Relaxed structures: HfTiN2

Films of HfTiN2 with (010) faces were cut to different thicknesses. Each has the bulk's composition, and bare surfaces. Indices refer to the conventional cell of the ordered crystal (C2/m). On the cubic axes of the simpler crystal in which Ti and Hf aren't told apart, (010) is of the type {110}. The in-plane lattice was held at the bulk's, and all atoms relaxed.

HfTiN2 (C2/m), relaxed in LDA (Quantum ESPRESSO):
{"group": "C2/m", "cell": {"a": 10.153, "b": 3.069, "c": 5.327, "beta": 99.91}, "sites": [["Hf", "4i", 0.1238, 0, 0.3681], ["N", "2a", 0, 0, 0], ["N", "2d", 0, 0.5, 0.5], ["N", "4i", 0.2468, 0, 0.7569], ["Ti", "4i", 0.1301, 0.5, 0.8824]]}

The (010) surface of HfTiN2 (C2/m), 4.6 Å film, relaxed in LDA (Quantum ESPRESSO):
24
Lattice="5.3272 -0.0002 0 -1.7471 10.0017 0 0 0 16.0692" pbc="T T F"
N 2.664 0 6.537
Hf 2.662 3.775 6.54
Hf 0.918 6.227 6.54
N 0.787 2.514 6.557
N -0.874 5.001 6.581
N 2.794 7.488 6.557
Ti 4.445 1.299 6.717
Ti -0.865 8.703 6.717
N 0 0 8.035
Hf 1.762 1.24 8.035
N 3.544 2.564 8.035
Ti -0.032 3.734 8.035
N 1.79 5.001 8.035
Ti 3.612 6.268 8.035
N 0.036 7.438 8.035
Hf 1.818 8.761 8.035
Ti 4.445 1.299 9.352
Ti -0.865 8.703 9.352
N 2.664 0 9.533
N 0.787 2.514 9.513
Hf 2.662 3.775 9.529
N -0.874 5.001 9.488
Hf 0.918 6.227 9.529
N 2.794 7.488 9.513

The (010) surface of HfTiN2 (C2/m), 6.1 Å film, relaxed in LDA (Quantum ESPRESSO):
32
Lattice="5.3272 -0.0002 0 -1.7471 10.0017 0 0 0 17.6038" pbc="T T F"
N 2.664 0 6.546
Hf 2.672 3.775 6.539
Hf 0.908 6.227 6.539
N 0.791 2.515 6.571
N -0.874 5.001 6.603
N 2.789 7.486 6.571
Ti 4.445 1.291 6.742
Ti -0.865 8.71 6.742
N 0 0 7.988
Hf 1.758 1.248 7.971
N 3.578 2.519 7.988
Ti -0.027 3.737 7.991
N 1.79 5.001 7.973
Ti 3.607 6.264 7.991
N 0.002 7.482 7.988
Hf 1.822 8.753 7.971
N 2.664 0 9.631
Ti 4.48 1.263 9.612
N 0.876 2.481 9.615
Hf 2.696 3.752 9.632
N -0.874 5.001 9.615
Hf 0.884 6.249 9.632
N 2.704 7.52 9.615
Ti -0.9 8.738 9.612
Ti 0.008 3.71 10.862
Ti 3.572 6.292 10.862
N 0 0 11.001
N 3.663 2.486 11.032
N -0.083 7.516 11.032
Hf 1.781 1.226 11.064
N 1.79 5.001 11.058
Hf 1.799 8.776 11.064

The (010) surface of HfTiN2 (C2/m), 7.7 Å film, relaxed in LDA (Quantum ESPRESSO):
40
Lattice="5.3272 -0.0002 0 -1.7471 10.0017 0 0 0 19.1384" pbc="T T F"
Hf 2.623 3.773 6.495
Hf 0.957 6.229 6.495
N 2.664 0 6.552
N 0.801 2.53 6.583
N -0.874 5.001 6.63
N 2.779 7.471 6.583
Ti 4.408 1.291 6.753
Ti -0.828 8.71 6.753
Ti -0.048 3.736 7.931
Ti 3.628 6.266 7.931
N 0 0 8.003
Hf 1.747 1.246 7.958
N 3.566 2.522 8.012
N 1.79 5.001 7.989
N 0.014 7.48 8.012
Hf 1.833 8.756 7.958
N 2.664 0 9.569
Ti 4.454 1.281 9.569
N 0.828 2.531 9.569
Hf 2.69 3.767 9.569
N -0.874 5.001 9.569
Hf 0.89 6.234 9.569
N 2.752 7.471 9.569
Ti -0.874 8.721 9.569
N 0 0 11.135
N 3.566 2.522 11.126
N 1.79 5.001 11.15
N 0.014 7.48 11.126
Hf 1.747 1.246 11.181
Ti -0.048 3.736 11.207
Ti 3.628 6.266 11.207
Hf 1.833 8.756 11.181
Ti 4.408 1.291 12.386
Ti -0.828 8.71 12.386
N -0.874 5.001 12.508
N 2.664 0 12.587
N 0.801 2.53 12.555
Hf 2.623 3.773 12.643
Hf 0.957 6.229 12.643
N 2.779 7.471 12.555
